Relaxed structures: In3GaPSb3

One point defect at a time was put into In3GaPSb3: Ga-on-Sb antisite (next to 4 In); In interstitial. The perfect cell has 32 atoms. Its lattice was held, and the atoms relaxed.

In3GaPSb3 (P1), relaxed in r2SCAN:
32
Lattice="7.3192 -6.6684 -0.0061 5.9821 2.2228 7.6025 -8.6563 -2.2228 7.6147" pbc="T T T"
In 7.263 -6.667 0.184
Ga 3.534 -2.223 1.917
P 5.87 -6.668 2.365
In 6.548 -4.445 3.601
In -0.771 -2.223 3.607
Sb 2.013 -6.67 4.1
Sb 9.333 -4.447 4.094
Sb 2.013 -2.224 4.1
In 2.582 -4.448 5.702
In -4.737 -2.225 5.708
In 2.582 -0.002 5.702
Sb 5.35 -4.444 6.179
Sb -1.969 -2.221 6.185
Sb 5.35 0.001 6.179
In 5.926 -6.667 7.792
In -1.394 -4.444 7.799
In 5.926 -2.222 7.792
Sb 8.732 -2.223 8.249
Sb 1.413 -4.445 8.255
Sb -5.906 -2.223 8.261
Sb 1.413 0 8.255
Ga 2.197 -6.669 9.526
Ga 9.516 -4.446 9.52
Ga 2.197 -2.223 9.526
P 4.533 -6.668 9.974
P -2.786 -4.445 9.98
P 4.533 -2.222 9.974
In 5.211 -4.445 11.21
In -2.108 -2.223 11.216
Sb 0.676 -2.224 11.708
In 1.245 -4.448 13.31
Sb 4.013 -4.444 13.788

In3GaPSb3 (P1), relaxed in PBEsol:
32
Lattice="7.2859 -6.6351 -0.0071 5.9539 2.2117 7.5618 -8.618 -2.2117 7.5759" pbc="T T T"
In 7.226 -6.633 0.185
Ga 3.524 -2.211 1.908
P 5.849 -6.635 2.354
In 6.518 -4.423 3.577
In -0.768 -2.211 3.584
Sb 2.003 -6.638 4.073
Sb 9.289 -4.426 4.066
Sb 2.003 -2.214 4.073
In 2.567 -4.427 5.677
In -4.719 -2.215 5.684
In 2.567 -0.003 5.677
Sb 5.325 -4.421 6.141
Sb -1.961 -2.209 6.148
Sb 5.325 0.002 6.141
In 5.894 -6.633 7.754
In -1.392 -4.421 7.761
In 5.894 -2.21 7.754
Sb 1.398 -4.423 8.214
Sb -5.888 -2.211 8.221
Sb 8.684 -2.211 8.207
Sb 1.398 0.001 8.214
Ga 2.192 -6.635 9.477
Ga 9.478 -4.423 9.469
Ga 2.192 -2.211 9.477
P 4.517 -6.635 9.923
P -2.769 -4.423 9.93
P 4.517 -2.211 9.923
In 5.186 -4.423 11.146
In -2.1 -2.211 11.153
Sb 0.671 -2.214 11.642
In 1.235 -4.427 13.246
Sb 3.993 -4.421 13.71

In3GaPSb3 (P1), relaxed in r2SCAN+D3(BJ):
32
Lattice="7.2813 -6.6324 -0.0059 5.9514 2.2108 7.565 -8.6113 -2.2108 7.5768" pbc="T T T"
In 7.226 -6.631 0.184
Ga 3.516 -2.21 1.908
P 5.84 -6.632 2.355
In 6.514 -4.421 3.582
In -0.767 -2.211 3.588
Sb 2.002 -6.634 4.078
Sb 9.284 -4.424 4.072
Sb 2.002 -2.213 4.078
In 2.567 -4.424 5.675
In -4.714 -2.213 5.681
In 2.567 -0.002 5.675
Sb 5.325 -4.42 6.147
Sb 5.325 0.001 6.147
Sb -1.957 -2.209 6.153
In 5.896 -6.631 7.755
In -1.386 -4.42 7.761
In 5.896 -2.21 7.755
Sb 1.405 -4.421 8.215
Sb -5.876 -2.21 8.221
Sb 8.687 -2.21 8.21
Sb 1.405 0.001 8.215
Ga 2.186 -6.632 9.479
Ga 9.467 -4.421 9.473
Ga 2.186 -2.21 9.479
P 4.51 -6.632 9.926
P -2.771 -4.421 9.932
P 4.51 -2.21 9.926
In 5.184 -4.421 11.153
In -2.097 -2.211 11.159
Sb 0.672 -2.213 11.649
In 1.237 -4.424 13.246
Sb 3.995 -4.42 13.718

A neutral Ga-on-Sb antisite (next to 4 In) in In3GaPSb3 (P1), 32-atom cell, relaxed in r2SCAN:
32
Lattice="7.3192 -6.6684 -0.0061 5.9821 2.2228 7.6025 -8.6563 -2.2228 7.6147" pbc="T T T"
Ga 3.541 -2.245 1.886
P 5.881 -6.656 2.363
In 6.553 -4.442 3.601
In -0.795 -2.212 3.614
Sb 2.012 -6.675 4.098
Sb 9.362 -4.458 4.108
Sb 2.012 -2.217 4.083
In 2.608 -4.441 5.687
In -4.749 -2.242 5.716
In 2.769 -0.033 5.669
Sb 5.369 -4.39 6.189
Sb -1.973 -2.22 6.195
Ga 5.384 0.016 6.184
In 5.957 -6.646 7.784
In -1.396 -4.462 7.808
In 5.843 -2.058 7.758
In 5.898 2.047 7.755
Sb 1.413 -4.442 8.244
Sb 8.685 -2.225 8.225
Sb 1.471 0.002 8.222
Sb -5.918 -2.216 8.271
Ga 2.218 -6.656 9.522
Ga 9.526 -4.442 9.521
Ga 2.183 -2.22 9.539
P 4.556 -6.669 9.967
P -2.786 -4.445 9.98
P 4.515 -2.223 9.994
In 5.2 -4.452 11.217
In -2.269 -2.224 11.34
Sb 0.591 -2.22 11.706
In 1.268 -4.43 13.307
Sb 4.031 -4.501 13.811

A neutral Ga-on-Sb antisite (next to 4 In) in In3GaPSb3 (P1), 32-atom cell, relaxed in PBEsol:
32
Lattice="7.2859 -6.6351 -0.0071 5.9539 2.2117 7.5618 -8.618 -2.2117 7.5759" pbc="T T T"
Ga 3.527 -2.235 1.872
P 5.859 -6.622 2.356
In 6.527 -4.418 3.582
In -0.79 -2.201 3.596
Sb 2.003 -6.642 4.076
Sb 9.32 -4.437 4.086
Sb 2.004 -2.201 4.061
In 2.76 -0.031 5.65
In 2.594 -4.417 5.657
In -4.735 -2.234 5.688
Ga 5.364 0.017 6.138
Sb 5.344 -4.361 6.157
Sb -1.969 -2.208 6.163
In 5.926 -6.61 7.743
In 5.811 -2.04 7.72
In 5.864 2.031 7.721
In -1.394 -4.443 7.764
Sb 1.401 -4.42 8.2
Sb -5.9 -2.205 8.232
Sb 8.635 -2.216 8.181
Sb 1.456 0.003 8.177
Ga 2.211 -6.623 9.471
Ga 9.483 -4.42 9.466
Ga 2.174 -2.208 9.487
P 4.541 -6.637 9.917
P -2.769 -4.423 9.929
P 4.498 -2.212 9.944
In 5.177 -4.43 11.157
In -2.255 -2.216 11.272
Sb 0.585 -2.209 11.637
In 1.257 -4.406 13.239
Sb 4.011 -4.487 13.738

A neutral Ga-on-Sb antisite (next to 4 In) in In3GaPSb3 (P1), 32-atom cell, relaxed in r2SCAN+D3(BJ):
32
Lattice="7.2813 -6.6324 -0.0059 5.9514 2.2108 7.565 -8.6113 -2.2108 7.5768" pbc="T T T"
Ga 3.522 -2.233 1.876
P 5.852 -6.618 2.353
In 6.522 -4.417 3.582
In -0.793 -2.199 3.595
Sb 2.002 -6.64 4.075
Sb 9.315 -4.438 4.089
Sb 1.999 -2.206 4.061
In 2.761 -0.038 5.645
In 2.594 -4.418 5.659
In -4.727 -2.231 5.687
Ga 5.36 0.018 6.15
Sb 5.344 -4.363 6.158
Sb -1.962 -2.207 6.164
In 5.929 -6.607 7.746
In 5.809 -2.042 7.722
In 5.871 2.033 7.719
In -1.389 -4.439 7.77
Sb 1.405 -4.418 8.204
Sb -5.887 -2.202 8.231
Sb 8.635 -2.213 8.185
Sb 1.464 0.002 8.18
Ga 2.208 -6.62 9.476
Ga 9.477 -4.416 9.47
Ga 2.17 -2.207 9.492
P 4.535 -6.633 9.919
P -2.771 -4.42 9.932
P 4.491 -2.211 9.948
In 5.173 -4.428 11.162
In -2.258 -2.211 11.283
Sb 0.585 -2.209 11.644
In 1.26 -4.407 13.242
Sb 4.012 -4.48 13.744

A neutral In interstitial in In3GaPSb3 (P1), 32-atom cell, relaxed in r2SCAN:
33
Lattice="7.3192 -6.6684 -0.0061 5.9821 2.2228 7.6025 -8.6563 -2.2228 7.6147" pbc="T T T"
In 7.261 -6.606 0.273
Ga 3.482 -2.185 1.878
P 5.885 -6.676 2.442
In 6.454 -4.217 3.48
In -0.836 -2.451 3.488
Sb 1.99 -6.676 4.075
Sb 9.311 -4.448 4.113
Sb 2.03 -2.208 4.1
In -0.057 -0.006 5.177
In 2.527 -4.463 5.687
In -4.803 -2.223 5.694
In 2.934 0.004 5.729
Sb 5.298 -4.441 6.169
Sb -2.029 -2.228 6.168
Sb 5.641 0.002 6.278
In -1.404 -4.428 7.77
In 5.994 -2.303 7.825
In 5.813 -6.672 7.946
Sb 1.381 -4.47 8.236
Sb 1.431 0.003 8.203
Sb -5.921 -2.177 8.259
Sb 8.776 -2.244 8.274
Ga 2.16 -6.657 9.55
Ga 9.543 -4.472 9.533
Ga 2.16 -2.25 9.463
P -2.846 -4.271 9.888
P 4.486 -2.396 9.893
P 4.459 -6.661 10.103
In -2.081 -2.191 11.221
In 5.184 -4.475 11.277
Sb 0.693 -2.224 11.671
In 1.212 -4.43 13.311
Sb 3.966 -4.445 13.823

A neutral In interstitial in In3GaPSb3 (P1), 32-atom cell, relaxed in PBEsol:
33
Lattice="7.2859 -6.6351 -0.0071 5.9539 2.2117 7.5618 -8.618 -2.2117 7.5759" pbc="T T T"
In 7.222 -6.556 0.287
Ga 3.452 -2.172 1.867
P 5.869 -6.643 2.455
In 6.432 -4.192 3.457
In -0.822 -2.443 3.469
Sb 1.979 -6.644 4.042
Sb 9.263 -4.442 4.096
Sb 2.018 -2.186 4.089
In -0.031 -0.008 5.168
In 2.503 -4.444 5.658
In -4.79 -2.21 5.661
In 2.967 0.005 5.709
Sb 5.269 -4.429 6.117
Sb -2.022 -2.21 6.121
Sb 5.667 0.005 6.257
In -1.41 -4.401 7.724
In 5.967 -2.31 7.783
In 5.774 -6.635 7.906
Sb 1.415 0.005 8.142
Sb 1.36 -4.453 8.194
Sb -5.902 -2.162 8.215
Sb 8.732 -2.238 8.237
Ga 2.147 -2.233 9.397
Ga 2.145 -6.624 9.503
Ga 9.511 -4.456 9.478
P -2.844 -4.247 9.835
P 4.463 -2.389 9.837
P 4.433 -6.626 10.061
In 5.159 -4.449 11.224
In -2.069 -2.18 11.156
Sb 0.69 -2.211 11.599
In 1.18 -4.407 13.238
Sb 3.925 -4.423 13.746

A neutral In interstitial in In3GaPSb3 (P1), 32-atom cell, relaxed in r2SCAN+D3(BJ):
33
Lattice="7.2813 -6.6324 -0.0059 5.9514 2.2108 7.565 -8.6113 -2.2108 7.5768" pbc="T T T"
In 7.222 -6.568 0.281
Ga 3.46 -2.171 1.867
P 5.859 -6.644 2.441
In 6.412 -4.19 3.458
In -0.834 -2.446 3.467
Sb 1.978 -6.639 4.049
Sb 9.256 -4.426 4.09
Sb 2.017 -2.192 4.079
In -0.05 -0.005 5.154
In 2.508 -4.439 5.657
In -4.78 -2.209 5.664
In 2.937 0.006 5.699
Sb 5.268 -4.419 6.135
Sb -2.018 -2.213 6.135
Sb 5.633 0 6.254
In -1.399 -4.402 7.732
In 5.968 -2.3 7.79
In 5.782 -6.635 7.913
Sb 1.372 -4.446 8.195
Sb -5.891 -2.161 8.218
Sb 8.735 -2.235 8.237
Sb 1.427 0.005 8.156
Ga 2.148 -2.236 9.409
Ga 2.148 -6.619 9.503
Ga 9.5 -4.452 9.485
P -2.835 -4.24 9.837
P 4.461 -2.392 9.842
P 4.433 -6.624 10.06
In 5.155 -4.452 11.228
In -2.069 -2.178 11.167
Sb 0.692 -2.21 11.608
In 1.197 -4.407 13.242
Sb 3.939 -4.423 13.758
